Relaxed structures: Sb2SeTe2

Sheets with different numbers of (001) layers were taken from layered Sb2SeTe2, stacked as in the bulk. Indices refer to the conventional cell of the ordered crystal (P21/m). On the hexagonal axes of the simpler crystal in which Se and Te aren't told apart, (001) is of the type {0001}. Each sheet stands free in vacuum, and its atoms and in-plane lattice relaxed.

Sb2SeTe2 (P21/m), relaxed in HSE06+D3 (VASP):
{"group": "P2_1/m", "cell": {"a": 7.285, "b": 4.18, "c": 10.448, "beta": 103.74}, "sites": [["Sb", "2e", 0.1663, 0.75, 0.2111], ["Sb", "2e", 0.3652, 0.75, 0.8137], ["Se", "2e", 0.472, 0.25, 0.6599], ["Te", "2e", 0.046, 0.25, 0.369], ["Te", "2e", 0.2496, 0.25, 0.9965]]}

A sheet of Sb2SeTe2 (P21/m), 1 layer, relaxed in HSE06+D3 (VASP):
10
Lattice="4.1604 0 0 0 7.2375 0 0 0 20.5327" pbc="T T F"
Te 1.04 6.643 6.468
Se 3.12 3.005 6.803
Sb 3.12 0.669 8.062
Sb 1.04 4.143 8.39
Te 1.04 1.798 10.28
Te 3.12 5.44 10.252
Sb 3.12 3.094 12.143
Sb 1.04 6.569 12.471
Se 1.04 4.233 13.73
Te 3.12 0.595 14.065

A sheet of Sb2SeTe2 (P21/m), 1 layer, relaxed in rVV10 (our DFT code):
10
Lattice="4.2649 0 0 0 7.3806 0 0 0 20.5327" pbc="T T F"
Te 1.066 6.778 6.409
Se 3.199 3.083 6.699
Sb 3.199 0.691 8.074
Sb 1.066 4.265 8.287
Te 3.199 5.552 10.242
Te 1.066 1.829 10.291
Sb 3.199 3.116 12.245
Sb 1.066 6.69 12.459
Se 1.066 4.298 13.834
Te 3.199 0.603 14.124

A sheet of Sb2SeTe2 (P21/m), 1 layer, relaxed in r2SCAN+D3(BJ) (our DFT code):
10
Lattice="4.1817 0 0 0 7.2469 0 0 0 20.5327" pbc="T T F"
Te 1.045 6.66 6.473
Se 3.136 3.019 6.778
Sb 3.136 0.677 8.107
Sb 1.045 4.178 8.345
Te 3.136 5.448 10.248
Te 1.045 1.799 10.285
Sb 3.136 3.069 12.188
Sb 1.045 6.57 12.426
Se 1.045 4.228 13.755
Te 3.136 0.587 14.06

A sheet of Sb2SeTe2 (P21/m), 2 layers, relaxed in HSE06+D3 (VASP):
20
Lattice="4.1689 0 0 0 7.2577 0 0 0 30.5833" pbc="T T F"
Te 1.042 6.64 6.399
Se 3.127 2.98 6.726
Sb 3.127 0.64 7.995
Sb 1.042 4.123 8.297
Te 1.042 1.786 10.206
Te 3.127 5.423 10.155
Sb 3.127 3.076 12.071
Sb 1.042 6.547 12.337
Se 1.042 4.235 13.646
Te 3.127 0.564 13.943
Te 1.042 1.929 16.64
Se 3.127 5.515 16.938
Sb 3.127 3.203 18.246
Sb 1.042 6.674 18.512
Te 3.127 0.706 20.377
Te 1.042 4.327 20.428
Sb 3.127 5.627 22.287
Sb 1.042 1.852 22.588
Se 1.042 6.77 23.857
Te 3.127 3.11 24.185

A sheet of Sb2SeTe2 (P21/m), 2 layers, relaxed in rVV10 (our DFT code):
20
Lattice="4.2845 0 0 0 7.43 0 0 0 30.5833" pbc="T T F"
Te 1.071 6.818 6.389
Se 3.213 3.075 6.671
Sb 3.213 0.671 8.049
Sb 1.071 4.261 8.232
Te 3.213 5.563 10.178
Te 1.071 1.848 10.266
Sb 3.213 3.127 12.217
Sb 1.071 6.693 12.354
Se 1.071 4.345 13.811
Te 3.213 0.568 14.03
Te 1.071 1.984 16.554
Se 3.213 5.637 16.772
Sb 3.213 3.288 18.229
Sb 1.071 6.855 18.366
Te 3.213 0.704 20.317
Te 1.071 4.418 20.405
Sb 3.213 5.721 22.351
Sb 1.071 1.88 22.535
Se 1.071 6.907 23.912
Te 3.213 3.163 24.195

A sheet of Sb2SeTe2 (P21/m), 2 layers, relaxed in r2SCAN+D3(BJ) (our DFT code):
20
Lattice="4.1895 0 0 0 7.268 0 0 0 30.5833" pbc="T T F"
Te 1.047 6.661 6.401
Se 3.142 2.994 6.7
Sb 3.142 0.645 8.039
Sb 1.047 4.155 8.246
Te 3.142 5.432 10.147
Te 1.047 1.791 10.21
Sb 3.142 3.052 12.119
Sb 1.047 6.548 12.285
Se 1.047 4.239 13.678
Te 3.142 0.549 13.933
Te 1.047 1.947 16.65
Se 3.142 5.525 16.906
Sb 3.142 3.216 18.299
Sb 1.047 6.712 18.464
Te 3.142 0.705 20.373
Te 1.047 4.332 20.436
Sb 3.142 5.609 22.337
Sb 1.047 1.851 22.544
Se 1.047 6.769 23.884
Te 3.142 3.103 24.183

A sheet of Sb2SeTe2 (P21/m), 3 layers, relaxed in HSE06+D3 (VASP):
30
Lattice="4.172 0 0 0 7.2632 0 0 0 40.6339" pbc="T T F"
Te 1.043 6.65 6.356
Se 3.129 2.986 6.684
Sb 3.129 0.643 7.953
Sb 1.043 4.13 8.25
Te 3.129 5.428 10.108
Te 1.043 1.791 10.161
Sb 3.129 3.078 12.028
Sb 1.043 6.552 12.28
Se 1.043 4.24 13.596
Te 3.129 0.564 13.886
Te 1.043 1.911 16.574
Se 3.129 5.492 16.86
Sb 3.129 3.178 18.187
Sb 1.043 6.653 18.414
Te 3.129 0.676 20.281
Te 1.043 4.312 20.353
Sb 3.129 5.598 22.22
Sb 1.043 1.81 22.447
Se 1.043 6.759 23.774
Te 3.129 3.077 24.06
Te 1.043 4.425 26.748
Se 3.129 0.749 27.037
Sb 3.129 5.7 28.354
Sb 1.043 1.911 28.606
Te 3.129 3.197 30.473
Te 1.043 6.823 30.526
Sb 3.129 0.859 32.384
Sb 1.043 4.346 32.68
Se 1.043 2.002 33.95
Te 3.129 5.602 34.278

A sheet of Sb2SeTe2 (P21/m), 3 layers, relaxed in rVV10 (our DFT code):
30
Lattice="4.2926 0 0 0 7.4461 0 0 0 40.6339" pbc="T T F"
Te 1.073 6.834 6.386
Se 3.219 3.078 6.666
Sb 3.219 0.672 8.042
Sb 1.073 4.267 8.221
Te 3.219 5.573 10.165
Te 1.073 1.853 10.257
Sb 3.219 3.133 12.202
Sb 1.073 6.705 12.335
Se 1.073 4.356 13.793
Te 3.219 0.567 14.009
Te 1.073 1.982 16.522
Se 3.219 5.626 16.731
Sb 3.219 3.271 18.204
Sb 1.073 6.841 18.3
Te 3.219 0.683 20.254
Te 1.073 4.431 20.38
Sb 3.219 5.719 22.334
Sb 1.073 1.843 22.43
Se 1.073 6.934 23.902
Te 3.219 3.132 24.112
Te 1.073 4.547 26.625
Se 3.219 0.758 26.841
Sb 3.219 5.855 28.299
Sb 1.073 1.981 28.432
Te 3.219 3.261 30.377
Te 1.073 6.987 30.469
Sb 3.219 0.847 32.412
Sb 1.073 4.442 32.592
Se 1.073 2.036 33.968
Te 3.219 5.726 34.248

A sheet of Sb2SeTe2 (P21/m), 3 layers, relaxed in r2SCAN+D3(BJ) (our DFT code):
30
Lattice="4.1939 0 0 0 7.2776 0 0 0 40.6339" pbc="T T F"
Te 1.048 6.662 6.367
Se 3.145 2.989 6.667
Sb 3.145 0.637 8.003
Sb 1.048 4.15 8.211
Te 3.145 5.43 10.108
Te 1.048 1.786 10.174
Sb 3.145 3.049 12.079
Sb 1.048 6.547 12.242
Se 1.048 4.238 13.635
Te 3.145 0.54 13.888
Te 1.048 1.932 16.58
Se 3.145 5.5 16.824
Sb 3.145 3.186 18.238
Sb 1.048 6.686 18.359
Te 3.145 0.673 20.271
Te 1.048 4.325 20.363
Sb 3.145 5.59 22.275
Sb 1.048 1.812 22.396
Se 1.048 6.775 23.809
Te 3.145 3.066 24.054
Te 1.048 4.459 26.746
Se 3.145 0.76 26.999
Sb 3.145 5.729 28.392
Sb 1.048 1.949 28.555
Te 3.145 3.212 30.46
Te 1.048 6.846 30.526
Sb 3.145 0.849 32.422
Sb 1.048 4.361 32.631
Se 1.048 2.009 33.967
Te 3.145 5.614 34.267
